Relaxed structures: Cd5ZnS5Se

One point defect at a time was put into Cd5ZnS5Se: Se-on-S antisite (site 4 of 5); Cd vacancy (site 2 of 5); Li interstitial. The perfect cell has 36 atoms. Its lattice was held, and the atoms relaxed.

Cd5ZnS5Se (Cm), relaxed in r2SCAN+D4:
{"group": "Cm", "cell": {"a": 15.244, "b": 4.096, "c": 9.796, "beta": 105.16}, "sites": [["Cd", "2a", 0.0526, 0.5, 0.1088], ["Cd", "2a", 0.1055, 0.5, 0.7286], ["Cd", "2a", 0.2246, 0, 0.4378], ["Cd", "2a", 0.2818, 0, 0.0449], ["Cd", "2a", 0.4445, 0.5, 0.3944], ["S", "2a", 0.0058, 0, 0.6608], ["S", "2a", 0.0687, 0, 0.2651], ["S", "2a", 0.1819, 0.5, 0.9898], ["S", "2a", 0.3489, 0, 0.311], ["S", "2a", 0.4048, 0, 0.9123], ["Se", "2a", 0.2427, 0.5, 0.6107], ["Zn", "2a", 0.3923, 0.5, 0.7818]]}

A neutral Se-on-S antisite (site 4 of 5) in Cd5ZnS5Se (Cm), 36-atom cell, relaxed in r2SCAN:
36
Lattice="-7.6483 -6.1701 -0.0039 7.6483 -6.1701 0.0039 -2.5743 0 9.4897" pbc="T T T"
Cd -3.453 -6.165 0.423
Cd 4.195 -4.118 0.427
Cd 4.118 -8.227 0.485
Cd 0.514 -10.288 1.038
Cd 0.514 -6.166 1.038
Cd 0.582 -2.057 1.082
S 0.375 -8.227 2.515
S -7.274 -6.162 2.525
S 0.374 -4.122 2.529
S -3.11 -10.281 2.946
S -3.11 -6.173 2.946
S -3.125 -2.057 2.985
Cd -1.86 -8.227 3.735
Cd 5.783 -6.167 3.737
Cd -1.865 -4.117 3.733
Cd 2.296 -8.227 4.178
Cd -5.335 -6.177 4.152
Cd 2.313 -4.107 4.156
Se -5.514 -8.227 5.792
Se 2.137 -6.155 5.787
Se -5.511 -4.128 5.783
S -1.608 -8.227 6.263
S -9.244 -6.156 6.251
S -1.596 -4.128 6.255
Cd -0.253 -10.275 6.915
Cd -0.253 -6.178 6.915
Cd -0.275 -2.057 6.916
Zn -3.659 -8.227 7.407
Zn 4.002 -6.09 7.379
Zn -3.647 -4.193 7.375
S -3.806 -10.259 8.656
S -3.806 -6.194 8.656
Se -3.814 -2.057 8.664
S -7.393 -8.227 9.382
S 0.214 -6.156 9.396
S -7.434 -4.127 9.392

A neutral Se-on-S antisite (site 4 of 5) in Cd5ZnS5Se (Cm), 36-atom cell, relaxed in PBEsol:
36
Lattice="-7.5835 -6.1173 0.0002 7.5835 -6.1173 -0.0002 -2.5574 0 9.4067" pbc="T T T"
Cd -3.425 -6.113 0.423
Cd 4.159 -4.083 0.422
Cd 4.082 -8.156 0.478
Cd 0.512 -10.2 1.03
Cd 0.512 -6.113 1.03
Cd 0.579 -2.039 1.073
S 0.368 -8.156 2.492
S -7.216 -6.109 2.505
S 0.367 -4.087 2.504
S -3.086 -10.192 2.923
S -3.086 -6.12 2.923
S -3.099 -2.039 2.96
Cd -1.845 -8.156 3.702
Cd 5.732 -6.114 3.699
Cd -1.851 -4.082 3.699
Cd 2.275 -8.156 4.135
Cd -5.293 -6.124 4.114
Cd 2.29 -4.071 4.114
Se -5.474 -8.156 5.742
Se 2.114 -6.103 5.732
Se -5.47 -4.092 5.732
S -1.596 -8.156 6.207
S -9.165 -6.103 6.198
S -1.581 -4.092 6.198
Cd -0.254 -10.187 6.853
Cd -0.254 -6.126 6.853
Cd -0.276 -2.039 6.855
Zn -3.63 -8.156 7.348
Zn 3.966 -6.035 7.313
Zn -3.618 -4.16 7.314
S -3.78 -10.171 8.588
S -3.78 -6.142 8.588
Se -3.787 -2.039 8.59
S -7.335 -8.156 9.304
S 0.208 -6.104 9.312
S -7.376 -4.092 9.312

A neutral Se-on-S antisite (site 4 of 5) in Cd5ZnS5Se (Cm), 36-atom cell, relaxed in r2SCAN+D4:
36
Lattice="-7.6218 -6.1438 -0.0035 7.6218 -6.1438 0.0035 -2.5658 0 9.4537" pbc="T T T"
Cd -3.439 -6.139 0.418
Cd 4.183 -4.101 0.422
Cd 4.104 -8.192 0.481
Cd 0.511 -10.244 1.034
Cd 0.511 -6.139 1.034
Cd 0.581 -2.048 1.078
S 0.372 -8.192 2.507
S -7.25 -6.135 2.518
S 0.371 -4.105 2.521
S -3.099 -10.237 2.932
S -3.099 -6.147 2.932
S -3.114 -2.048 2.972
Cd -1.853 -8.192 3.722
Cd 5.762 -6.141 3.724
Cd -1.859 -4.099 3.72
Cd -5.315 -6.151 4.134
Cd 2.307 -4.089 4.138
Cd 2.288 -8.192 4.161
Se -5.495 -8.192 5.771
Se 2.13 -6.129 5.766
Se -5.492 -4.111 5.763
S -1.604 -8.192 6.24
S -9.213 -6.13 6.229
S -1.592 -4.11 6.232
Cd -0.252 -10.231 6.888
Cd -0.252 -6.152 6.888
Cd -0.274 -2.048 6.888
Zn -3.635 -4.175 7.349
Zn -3.646 -8.192 7.38
Zn 3.987 -6.065 7.352
S -3.792 -10.215 8.622
S -3.792 -6.168 8.622
Se -3.801 -2.048 8.632
S -7.368 -8.192 9.347
S 0.211 -6.13 9.361
S -7.41 -4.11 9.357

A neutral Cd vacancy (site 2 of 5) in Cd5ZnS5Se (Cm), 36-atom cell, relaxed in r2SCAN:
35
Lattice="-7.6483 -6.1701 -0.0039 7.6483 -6.1701 0.0039 -2.5743 0 9.4897" pbc="T T T"
Cd -3.484 -6.17 0.445
Cd 4.196 -8.218 0.508
Cd 4.196 -4.122 0.508
Cd 0.526 -6.17 1.032
Cd 0.534 -10.354 1.078
Cd 0.534 -1.986 1.078
S 0.389 -8.228 2.52
S 0.389 -4.112 2.52
S -7.394 -6.17 2.554
S -3.052 -10.381 2.979
S -3.104 -6.17 2.971
S -3.052 -1.959 2.979
Cd -1.878 -8.301 3.717
Cd -1.878 -4.04 3.717
Cd 2.389 -8.205 4.113
Cd -5.411 -6.17 4.054
Cd 2.389 -4.135 4.113
Se -5.511 -8.227 5.772
Se 2.141 -6.17 5.814
Se -5.511 -4.113 5.772
S -9.296 -6.17 6.207
S -1.612 -8.229 6.263
S -1.612 -4.111 6.263
Cd -0.311 -10.341 6.884
Cd -0.274 -6.17 6.912
Cd -0.311 -1.999 6.884
Zn -3.658 -8.232 7.419
Zn 4.061 -6.17 7.438
Zn -3.658 -4.108 7.419
S -3.815 -10.275 8.673
S -3.822 -6.17 8.659
S -3.815 -2.066 8.673
S -7.414 -8.239 9.373
S 0.234 -6.17 9.385
S -7.414 -4.101 9.373

A neutral Cd vacancy (site 2 of 5) in Cd5ZnS5Se (Cm), 36-atom cell, relaxed in PBEsol:
35
Lattice="-7.5835 -6.1173 0.0002 7.5835 -6.1173 -0.0002 -2.5574 0 9.4067" pbc="T T T"
Cd -3.453 -6.117 0.443
Cd 4.16 -8.15 0.513
Cd 4.16 -4.085 0.513
Cd 0.525 -6.117 1.024
Cd 0.534 -10.274 1.072
Cd 0.534 -1.961 1.072
S 0.381 -8.161 2.495
S -7.368 -6.117 2.55
S 0.381 -4.073 2.495
S -3.085 -6.117 2.948
S -3.012 -10.322 2.964
S -3.012 -1.912 2.964
Cd -1.872 -8.234 3.679
Cd -1.872 -4 3.679
Cd -5.376 -6.117 4.008
Cd 2.37 -8.139 4.064
Cd 2.37 -4.096 4.064
Se -5.472 -8.155 5.719
Se -5.472 -4.079 5.719
Se 2.123 -6.117 5.756
S -9.219 -6.117 6.129
S -1.596 -8.161 6.204
S -1.596 -4.074 6.204
Cd -0.313 -10.258 6.825
Cd -0.27 -6.117 6.846
Cd -0.313 -1.977 6.825
Zn -3.629 -8.163 7.359
Zn 4.031 -6.117 7.373
Zn -3.629 -4.072 7.359
S -3.79 -10.189 8.605
S -3.794 -6.117 8.589
S -3.79 -2.046 8.605
S -7.357 -8.168 9.296
S 0.229 -6.117 9.301
S -7.357 -4.067 9.296

A neutral Cd vacancy (site 2 of 5) in Cd5ZnS5Se (Cm), 36-atom cell, relaxed in r2SCAN+D4:
35
Lattice="-7.6218 -6.1438 -0.0035 7.6218 -6.1438 0.0035 -2.5658 0 9.4537" pbc="T T T"
Cd -3.47 -6.144 0.444
Cd 4.184 -8.182 0.509
Cd 4.184 -4.105 0.509
Cd 0.521 -6.144 1.028
Cd 0.529 -10.317 1.08
Cd 0.529 -1.97 1.08
S 0.389 -8.194 2.512
S 0.389 -4.093 2.512
S -7.397 -6.144 2.564
S -3.027 -10.364 2.972
S -3.091 -6.144 2.962
S -3.027 -1.924 2.972
Cd -1.872 -8.274 3.703
Cd -1.872 -4.014 3.703
Cd -5.397 -6.144 4.03
Cd 2.388 -8.167 4.092
Cd 2.388 -4.121 4.092
Se -5.492 -8.193 5.749
Se -5.492 -4.095 5.749
Se 2.132 -6.144 5.795
S -1.607 -8.196 6.239
S -9.268 -6.144 6.153
S -1.607 -4.091 6.239
Cd -0.312 -10.304 6.856
Cd -0.276 -6.144 6.884
Cd -0.312 -1.984 6.856
Zn -3.646 -8.198 7.393
Zn 4.053 -6.144 7.404
Zn -3.646 -4.089 7.393
S -3.801 -10.233 8.64
S -3.811 -6.144 8.625
S -3.801 -2.054 8.64
S -7.392 -8.204 9.341
S 0.231 -6.144 9.349
S -7.392 -4.084 9.341

A neutral Li interstitial in Cd5ZnS5Se (Cm), 36-atom cell, relaxed in r2SCAN:
37
Lattice="-7.6483 -6.1701 -0.0039 7.6483 -6.1701 0.0039 -2.5743 0 9.4897" pbc="T T T"
Cd 4.183 -8.26 0.403
Cd 4.183 -4.08 0.403
Cd -3.48 -6.17 0.456
Cd 0.519 -6.17 0.913
Cd 0.495 -10.282 1.049
Cd 0.495 -2.058 1.049
S -7.274 -6.17 2.525
S 0.368 -8.167 2.561
S 0.368 -4.173 2.561
S -3.106 -10.33 2.919
S -3.106 -2.01 2.919
S -3.068 -6.17 2.972
Cd -1.938 -8.305 3.754
Cd 5.819 -6.17 3.782
Cd -1.938 -4.036 3.754
Li 0.241 -6.17 3.919
Cd -5.313 -6.17 4.145
Cd 2.381 -8.33 4.179
Cd 2.381 -4.01 4.179
Se 2.095 -6.17 5.744
Se -5.531 -8.194 5.824
Se -5.531 -4.146 5.824
S -1.617 -8.22 6.277
S -9.294 -6.17 6.29
S -1.617 -4.121 6.277
Cd -0.29 -10.285 6.938
Cd -0.29 -2.055 6.938
Cd -0.288 -6.17 6.991
Zn -3.664 -8.224 7.419
Zn 3.972 -6.17 7.446
Zn -3.664 -4.116 7.419
S -3.85 -6.17 8.64
S -3.82 -10.281 8.654
S -3.82 -2.059 8.654
S -7.449 -8.222 9.414
S 0.264 -6.17 9.417
S -7.449 -4.118 9.414

A neutral Li interstitial in Cd5ZnS5Se (Cm), 36-atom cell, relaxed in PBEsol:
37
Lattice="-7.5835 -6.1173 0.0002 7.5835 -6.1173 -0.0002 -2.5574 0 9.4067" pbc="T T T"
Cd 4.148 -8.188 0.395
Cd -3.441 -6.117 0.449
Cd 4.148 -4.047 0.395
Cd 0.511 -6.117 0.924
Cd 0.5 -10.2 1.036
Cd 0.5 -2.035 1.036
S 0.353 -8.109 2.532
S -7.213 -6.117 2.509
S 0.353 -4.126 2.532
S -3.095 -10.25 2.896
S -3.029 -6.117 2.944
S -3.095 -1.985 2.896
Cd -1.93 -8.247 3.718
Cd 5.768 -6.117 3.747
Cd -1.93 -3.988 3.718
Li 0.147 -6.117 3.919
Cd 2.339 -8.241 4.138
Cd -5.26 -6.117 4.102
Cd 2.339 -3.994 4.138
Se 2.079 -6.117 5.705
Se -5.478 -8.124 5.766
Se -5.478 -4.111 5.766
S -1.594 -8.151 6.214
S -9.206 -6.117 6.238
S -1.594 -4.084 6.214
Cd -0.277 -10.198 6.869
Cd -0.283 -6.117 6.932
Cd -0.277 -2.036 6.869
Zn -3.627 -8.155 7.357
Zn 3.945 -6.117 7.385
Zn -3.627 -4.079 7.357
S -3.791 -10.191 8.585
S -3.815 -6.117 8.567
S -3.791 -2.044 8.585
S -7.385 -8.149 9.33
S 0.249 -6.117 9.34
S -7.385 -4.086 9.33

A neutral Li interstitial in Cd5ZnS5Se (Cm), 36-atom cell, relaxed in r2SCAN+D4:
37
Lattice="-7.6218 -6.1438 -0.0035 7.6218 -6.1438 0.0035 -2.5658 0 9.4537" pbc="T T T"
Cd 4.167 -8.229 0.396
Cd 4.167 -4.058 0.396
Cd -3.465 -6.144 0.453
Cd 0.519 -6.144 0.91
Cd 0.49 -10.237 1.048
Cd 0.49 -2.051 1.048
S -7.249 -6.144 2.519
S 0.369 -8.134 2.551
S 0.369 -4.154 2.551
S -3.093 -10.289 2.903
S -3.093 -1.999 2.903
S -3.053 -6.144 2.959
Cd -1.93 -8.271 3.74
Cd -1.93 -4.016 3.74
Cd 5.799 -6.144 3.771
Li 0.226 -6.144 3.913
Cd -5.289 -6.144 4.127
Cd 2.376 -8.298 4.159
Cd 2.376 -3.99 4.159
Se 2.091 -6.144 5.721
Se -5.512 -8.157 5.806
Se -5.512 -4.13 5.806
S -1.613 -8.184 6.253
S -9.266 -6.144 6.268
S -1.613 -4.104 6.253
Cd -0.289 -10.241 6.909
Cd -0.289 -2.047 6.909
Cd -0.283 -6.144 6.963
Zn -3.651 -8.188 7.394
Zn 3.952 -6.144 7.417
Zn -3.651 -4.099 7.394
S -3.808 -10.238 8.622
S -3.837 -6.144 8.608
S -3.808 -2.049 8.622
S -7.429 -8.185 9.38
S 0.265 -6.144 9.381
S -7.429 -4.103 9.38
